Relaxed structures: CaZrCo4Si4

A uniaxial stress strained CaZrCo4Si4 along [010]. Positive strain is tensile. Indices refer to the conventional cell of the ordered crystal (C2/m). On the tetragonal axes of the simpler crystal in which Ca and Zr aren't told apart, [010] is of the type <100>. The atoms and the rest of the lattice relaxed, so that the only stress is the imposed one.

CaZrCo4Si4 (C2/m), -0.75% uniaxial strain along [010], relaxed in PBEsol (VASP):
{"group": "C2/m", "cell": {"a": 10.346, "b": 3.758, "c": 7.568, "beta": 111.35}, "sites": [["Ca", "2c", 0, 0, 0.5], ["Co", "4i", 0.2478, 0.5, 0.627], ["Co", "4i", 0.2485, 0, 0.8779], ["Si", "4i", 0.1233, 0.5, 0.8175], ["Si", "4i", 0.1287, 0.5, 0.3084], ["Zr", "2a", 0, 0, 0]]}

CaZrCo4Si4 (C2/m), -1.5% uniaxial strain along [010], relaxed in PBEsol (VASP):
{"group": "C2/m", "cell": {"a": 10.369, "b": 3.73, "c": 7.586, "beta": 111.35}, "sites": [["Ca", "2c", 0, 0, 0.5], ["Co", "4i", 0.2472, 0.5, 0.6266], ["Co", "4i", 0.2493, 0, 0.8783], ["Si", "4i", 0.1232, 0.5, 0.8174], ["Si", "4i", 0.1285, 0.5, 0.3084], ["Zr", "2a", 0, 0, 0]]}

CaZrCo4Si4 (C2/m), -2.25% uniaxial strain along [010], relaxed in PBEsol (VASP):
{"group": "C2/m", "cell": {"a": 10.393, "b": 3.701, "c": 7.605, "beta": 111.35}, "sites": [["Ca", "2c", 0, 0, 0.5], ["Co", "4i", 0.2466, 0.5, 0.6262], ["Co", "4i", 0.2499, 0.5, 0.1214], ["Si", "4i", 0.1231, 0.5, 0.8172], ["Si", "4i", 0.1283, 0.5, 0.3084], ["Zr", "2a", 0, 0, 0]]}

CaZrCo4Si4 (C2/m), -2.25% uniaxial strain along [010], other dimensions held, relaxed in PBEsol (VASP):
{"group": "C2/m", "cell": {"a": 10.324, "b": 3.701, "c": 7.55, "beta": 111.34}, "sites": [["Ca", "2c", 0, 0, 0.5], ["Co", "4i", 0.247, 0.5, 0.6263], ["Co", "4i", 0.2497, 0, 0.8783], ["Si", "4i", 0.1228, 0.5, 0.8168], ["Si", "4i", 0.1279, 0.5, 0.3084], ["Zr", "2a", 0, 0, 0]]}
